K2SrCdSb2 (P-4m2)

This crystal was modelled from Rb2SrCdAs2 (P-4m2) by replacing As by Sb, then replacing Rb by K.

How was it computed?
HSE06: hybrid DFT (our DFT code), gave the structure
r2SCAN: meta-GGA DFT (our DFT code), relaxed for itself
PET-OMAD-S: machine-learned potential, relaxed for itself

Computing times, on virtual CPUs of a shared AMD EPYC server
Method | k-points | One run
HSE06 (our DFT code) | 5×5×3 | 79 s on 2 CPUs
HSE06 (VASP) | 3×3×2 | not given
r2SCAN (our DFT code) | 5×5×3 | 48 s on 1 CPU
MS2 (VASP) | 5×5×3 | not given
DD-PBE0 (our DFT code) | 3×3×2 | 58 s on 1 CPU
PET-OMAD-S | n/a | under 1 s on 1 CPU
One run is the wall time to compute the 6-atom cell from scratch, at fixed geometry with those k-points, plus any analysis of its bands, orbitals and charges, which differs between methods. One run of DD-PBE0 (our DFT code) leaves out the run for its permittivity. Semilocal runs correct the energies, forces and stresses of HSE06 (VASP) for a coarse k-mesh, and a single run's time leaves them out.

Spin-orbit coupling is left out of the properties listed below, though the crystal holds Sb.

Where are the atoms?
The crystal is tetragonal (P-4m2). Its primitive cell in POSCAR format:
K2SrCdSb2
1.0
5.1276 0 0
0 5.1276 0
0 0 8.4949
Sb K Sr Cd
2 2 1 1
Direct
0 0.5 0.7837
0.5 0 0.2163
0 0.5 0.3574
0.5 0 0.6426
0 0 0
0.5 0.5 0

What does the calculation predict?
Property | Method and value
Band gap (eV) | HSE06 gives 1.17, r2SCAN gives 0.99
Formation energy (eV/atom) | HSE06 gives −0.687, r2SCAN gives −0.750, PET-OMAD-S gives −0.592
Volume per atom (Å³) | HSE06 gives 37.23, r2SCAN gives 37.01, PET-OMAD-S gives 35.54
Bulk modulus (GPa) | PET-OMAD-S gives 20
Harmonic-mean electron mass (m_e) | HSE06 gives 0.129, r2SCAN gives 0.134
Shear modulus (GPa) | PET-OMAD-S gives 11

In HSE06 the gap is direct; the valence edge is mainly Sb p; the conduction edge is mainly Sb s, Cd s and Sb p. AK13 in the program VASP disagrees on the harmonic-mean electron mass, giving 0.350 m_e. All-electron LDA (VWN) in the program FLEUR disagrees on the band gap, giving 0.48 eV.

What has been measured?
A sample of this composition has been made, with a cell that fits Pmc21 (quoted by Azam et al., 2015).

What is known of its stability?
At 0 K, PBEsol in our DFT code finds no imaginary vibration at the zone centre.